Relaxed structures: TaNbRu4Pt2

In TaNbRu4Pt2, every Nb atom was replaced by Mo or W. Each began in the structure of TaNbRu4Pt2, and the atoms and the lattice relaxed within its symmetry.

TaNbRu4Pt2 (I4/mmm), relaxed in optPBE-vdW (VASP):
{"group": "I4/mmm", "cell": {"a": 5.591, "c": 7.764}, "sites": [["Nb", "2a", 0, 0, 0], ["Pt", "4c", 0, 0.5, 0], ["Ru", "8f", 0.25, 0.25, 0.25], ["Ta", "2b", 0, 0, 0.5]]}

TaNbRu4Pt2 (I4/mmm), relaxed in r2SCAN+rVV10 (our DFT code):
{"group": "I4/mmm", "cell": {"a": 5.524, "c": 7.672}, "sites": [["Nb", "2a", 0, 0, 0], ["Pt", "4c", 0, 0.5, 0], ["Ru", "8f", 0.25, 0.25, 0.25], ["Ta", "2b", 0, 0, 0.5]]}

TaNbRu4Pt2 (I4/mmm), relaxed in LDA (SIESTA):
{"group": "I4/mmm", "cell": {"a": 5.486, "c": 7.622}, "sites": [["Nb", "2a", 0, 0, 0], ["Pt", "4c", 0, 0.5, 0], ["Ru", "8f", 0.25, 0.25, 0.25], ["Ta", "2b", 0, 0, 0.5]]}

TaMoRu4Pt2 (I4/mmm), relaxed in PBEsol (our DFT code):
{"group": "I4/mmm", "cell": {"a": 5.492, "c": 7.596}, "sites": [["Mo", "2a", 0, 0, 0], ["Pt", "4c", 0, 0.5, 0], ["Ru", "8f", 0.25, 0.25, 0.25], ["Ta", "2b", 0, 0, 0.5]]}

TaMoRu4Pt2 (I4/mmm), relaxed in optPBE-vdW (VASP):
{"group": "I4/mmm", "cell": {"a": 5.573, "c": 7.701}, "sites": [["Mo", "2a", 0, 0, 0], ["Pt", "4c", 0, 0.5, 0], ["Ru", "8f", 0.25, 0.25, 0.25], ["Ta", "2b", 0, 0, 0.5]]}

TaMoRu4Pt2 (I4/mmm), relaxed in HSE06 (our DFT code):
{"group": "I4/mmm", "cell": {"a": 5.502, "c": 7.563}, "sites": [["Mo", "2a", 0, 0, 0], ["Pt", "4c", 0, 0.5, 0], ["Ru", "8f", 0.25, 0.25, 0.25], ["Ta", "2b", 0, 0, 0.5]]}

TaWRu4Pt2 (I4/mmm), relaxed in PBEsol (our DFT code):
{"group": "I4/mmm", "cell": {"a": 5.498, "c": 7.596}, "sites": [["Pt", "4c", 0, 0.5, 0], ["Ru", "8f", 0.25, 0.25, 0.25], ["Ta", "2b", 0, 0, 0.5], ["W", "2a", 0, 0, 0]]}

TaWRu4Pt2 (I4/mmm), relaxed in optPBE-vdW (VASP):
{"group": "I4/mmm", "cell": {"a": 5.578, "c": 7.7}, "sites": [["Pt", "4c", 0, 0.5, 0], ["Ru", "8f", 0.25, 0.25, 0.25], ["Ta", "2b", 0, 0, 0.5], ["W", "2a", 0, 0, 0]]}

TaWRu4Pt2 (I4/mmm), relaxed in r2SCAN+rVV10 (our DFT code):
{"group": "I4/mmm", "cell": {"a": 5.508, "c": 7.606}, "sites": [["Pt", "4c", 0, 0.5, 0], ["Ru", "8f", 0.25, 0.25, 0.25], ["Ta", "2b", 0, 0, 0.5], ["W", "2a", 0, 0, 0]]}

TaWRu4Pt2 (I4/mmm), relaxed in HSE06 (our DFT code):
{"group": "I4/mmm", "cell": {"a": 5.508, "c": 7.568}, "sites": [["Pt", "4c", 0, 0.5, 0], ["Ru", "8f", 0.25, 0.25, 0.25], ["Ta", "2b", 0, 0, 0.5], ["W", "2a", 0, 0, 0]]}

TaWRu4Pt2 (I4/mmm), relaxed in LDA (SIESTA):
{"group": "I4/mmm", "cell": {"a": 5.474, "c": 7.555}, "sites": [["Pt", "4c", 0, 0.5, 0], ["Ru", "8f", 0.25, 0.25, 0.25], ["Ta", "2b", 0, 0, 0.5], ["W", "2a", 0, 0, 0]]}
